Relaxed structures: UAs

In UAs, one As atom in 16 was replaced by Si or Zn. All runs used one cell of 32 atoms, in which the atoms and the lattice relaxed.

Si substituting for As in UAs (Fm-3m), 1 in 16, spin-polarized, relaxed in PBEsol:
{"group": "Im-3m", "cell": {"a": 11.368}, "sites": [["As", "6b", 0, 0, 0.5], ["As", "24h", 0, 0.25, 0.25], ["Si", "2a", 0, 0, 0], ["U", "8c", 0.25, 0.25, 0.25], ["U", "12d", 0, 0.25, 0.5], ["U", "12e", 0, 0, 0.2482]]}

Zn substituting for As in UAs (Fm-3m), 1 in 16, spin-polarized, relaxed in PBEsol:
{"group": "Im-3m", "cell": {"a": 11.372}, "sites": [["As", "6b", 0, 0, 0.5], ["As", "24h", 0, 0.2501, 0.2501], ["U", "8c", 0.25, 0.25, 0.25], ["U", "12d", 0, 0.25, 0.5], ["U", "12e", 0, 0, 0.2527], ["Zn", "2a", 0, 0, 0]]}
